Computed properties of TlGaCS (R3m)

TlGaCS was built from InGaCS (R3m; itself made from InP by substitution) by replacing In by Tl.

Method
PBEsol: plane-wave DFT (VASP), gave the structure
PET-MAD-S 1.6: machine-learned potential, relaxed for itself
r2SCAN: meta-GGA DFT (GPAW), relaxed for itself
PBE+D3: plane-wave DFT (GPAW), relaxed for itself

Computing times, on virtual CPUs of a shared server
Method | k-points | One run
PBEsol (VASP) | 8×8×8 | not given
PBE+D3 (GPAW) | 8×8×8 | 94 s on 2 CPUs
r2SCAN (GPAW) | 8×8×8 | 2.3 min on 6 CPUs
PET-MAD-S 1.6 | n/a | under 1 s on 1 CPU
One run is the wall time to compute the 4-atom cell from scratch, at fixed geometry with those k-points, plus any analysis of its bands, orbitals and charges, which differs between methods.

Spin-orbit coupling is left out of the properties listed below, though the crystal holds Tl. The formation energy's elemental references include diamond-cubic C and the S8 molecule.

Structure
The crystal is trigonal (R3m). Its primitive cell in POSCAR format:
TlGaCS
1.0
-3.59 0 0
-1.795 -3.109 0
1.795 1.0363 6.563
C S Ga Tl
1 1 1 1
Direct
0.8659 0.8659 0.5977
0.3899 0.3899 0.1696
0.5155 0.5155 0.5464
0.9788 0.9788 0.9363

Tl has 1 C at 2.22 and 3 S at 2.58 Å; Ga has 3 C at 2.10 and 1 S at 2.47 Å.

Properties
Property | Method and value
Band gap (eV) | PBEsol gives 0.00, r2SCAN gives 0.21, PBE+D3 gives 0.00
Formation energy (eV/atom) | PBEsol gives 0.401, PET-MAD-S 1.6 gives 0.306
Volume per atom (Å³) | PBEsol gives 18.31, PET-MAD-S 1.6 gives 18.56, r2SCAN gives 18.70, PBE+D3 gives 18.87
Bulk modulus (GPa) | PBEsol gives 84, PET-MAD-S 1.6 gives 86
Highest TO phonon at Γ (cm⁻¹) | PBEsol gives 495, PET-MAD-S 1.6 gives 527, PBE+D3 gives 507

It has no band gap in PBEsol.

Stability
At 0 K, PBEsol finds no imaginary vibration at the zone centre. In PBEsol it is unstable against its elements.